La4N3HF2 (Pm)

La4N3HF2 was built from La4N3F3 (P2/m; itself made from La2O3 by substitution) by replacing 33.3% of the F by H in an ordered pattern.

Quantum ESPRESSO relaxed the cell in PBEsol, with GBRV 1.5 ultrasoft PBEsol pseudopotentials, cutoffs of 45 Ry for the orbitals and 360 Ry for the density, and Gaussian smearing of 0.02 eV. That geometry also served for the hybrid HSE06 (VASP). A copy was also relaxed with the machine-learned potential PET-MAD-S 1.6.

Computing times, on virtual CPUs of a shared server
Method | k-points | One run
PBEsol (Quantum ESPRESSO) | 4×6×3 | 2.5 min on 4 CPUs
TPSS (VASP) | 4×6×3 | not given
HSE06 (VASP) | 2×3×2 | not given
PET-MAD-S 1.6 | n/a | under 1 s on 1 CPU
One run is the wall time to compute the 10-atom cell from scratch, at fixed geometry with those k-points, plus any analysis of its bands, orbitals and charges, which differs between methods.

The HSE06 k-mesh misses a band edge, which was reached by a step of 0.28 eV along the PBEsol bands.

Band gap (eV): PBEsol gives 1.33, HSE06 gives 2.32
Formation energy (eV/atom): PBEsol gives −2.054, PET-MAD-S 1.6 gives −2.251
Volume per atom (Å³): PBEsol gives 16.91, PET-MAD-S 1.6 gives 17.35
Bulk modulus (GPa): PET-MAD-S 1.6 gives 86

In PBEsol the gap is indirect; the valence edge is mainly N p; the conduction edge is mainly La d.

At 0 K, PET-MAD-S 1.6 finds no imaginary vibration in a supercell of 40 atoms.

The crystal is monoclinic (Pm). Its primitive cell in JSON:
{"lattice_angstrom": [[6.0509, 0.0, -0.0324], [0.0, 3.96, 0.0], [-0.0685, 0.0, 7.0559]], "species": ["N", "N", "N", "H", "F", "F", "La", "La", "La", "La"], "fractional": [[0.3707, 0.0, 0.6798], [0.6344, 0.0, 0.3245], [0.005, 0.5, 0.4998], [0.6757, 0.5, 0.8416], [0.9977, 0.0, 0.0033], [0.326, 0.5, 0.1504], [0.2355, 0.5, 0.8048], [0.757, 0.0, 0.637], [0.242, 0.0, 0.3658], [0.756, 0.5, 0.1931]]}